Relaxed structures: CsRbKSb

In CsRbKSb, every Cs atom was replaced by Li or Na. Each began in the structure of CsRbKSb, and the atoms and the lattice relaxed within its symmetry.

CsRbKSb (F-43m), relaxed in r2SCAN (VASP):
{"group": "F-43m", "cell": {"a": 8.793}, "sites": [["Cs", "4a", 0, 0, 0], ["K", "4d", 0.25, 0.25, 0.75], ["Rb", "4c", 0.25, 0.25, 0.25], ["Sb", "4b", 0, 0, 0.5]]}

CsRbKSb (F-43m), relaxed in HSEsol (VASP):
{"group": "F-43m", "cell": {"a": 8.677}, "sites": [["Cs", "4a", 0, 0, 0], ["K", "4d", 0.25, 0.25, 0.75], ["Rb", "4c", 0.25, 0.25, 0.25], ["Sb", "4b", 0, 0, 0.5]]}

CsRbKSb (F-43m), relaxed in HSE06 (VASP):
{"group": "F-43m", "cell": {"a": 8.835}, "sites": [["Cs", "4a", 0, 0, 0], ["K", "4d", 0.25, 0.25, 0.75], ["Rb", "4c", 0.25, 0.25, 0.25], ["Sb", "4b", 0, 0, 0.5]]}

LiRbKSb (F-43m), unstable to distortion according to a learned potential, relaxed in r2SCAN (VASP):
{"group": "F-43m", "cell": {"a": 8.425}, "sites": [["K", "4d", 0.25, 0.25, 0.75], ["Li", "4a", 0, 0, 0], ["Rb", "4c", 0.25, 0.25, 0.25], ["Sb", "4b", 0, 0, 0.5]]}

LiRbKSb (F-43m), unstable to distortion according to a learned potential, relaxed in HSEsol (VASP):
{"group": "F-43m", "cell": {"a": 8.324}, "sites": [["K", "4d", 0.25, 0.25, 0.75], ["Li", "4a", 0, 0, 0], ["Rb", "4c", 0.25, 0.25, 0.25], ["Sb", "4b", 0, 0, 0.5]]}

LiRbKSb (F-43m), unstable to distortion according to a learned potential, relaxed in HSE06 (VASP):
{"group": "F-43m", "cell": {"a": 8.424}, "sites": [["K", "4d", 0.25, 0.25, 0.75], ["Li", "4a", 0, 0, 0], ["Rb", "4c", 0.25, 0.25, 0.25], ["Sb", "4b", 0, 0, 0.5]]}

NaRbKSb (F-43m), unstable to distortion according to a learned potential, relaxed in r2SCAN (VASP):
{"group": "F-43m", "cell": {"a": 8.513}, "sites": [["K", "4d", 0.25, 0.25, 0.75], ["Na", "4a", 0, 0, 0], ["Rb", "4c", 0.25, 0.25, 0.25], ["Sb", "4b", 0, 0, 0.5]]}

NaRbKSb (F-43m), unstable to distortion according to a learned potential, relaxed in HSEsol (VASP):
{"group": "F-43m", "cell": {"a": 8.428}, "sites": [["K", "4d", 0.25, 0.25, 0.75], ["Na", "4a", 0, 0, 0], ["Rb", "4c", 0.25, 0.25, 0.25], ["Sb", "4b", 0, 0, 0.5]]}

NaRbKSb (F-43m), unstable to distortion according to a learned potential, relaxed in HSE06 (VASP):
{"group": "F-43m", "cell": {"a": 8.52}, "sites": [["K", "4d", 0.25, 0.25, 0.75], ["Na", "4a", 0, 0, 0], ["Rb", "4c", 0.25, 0.25, 0.25], ["Sb", "4b", 0, 0, 0.5]]}
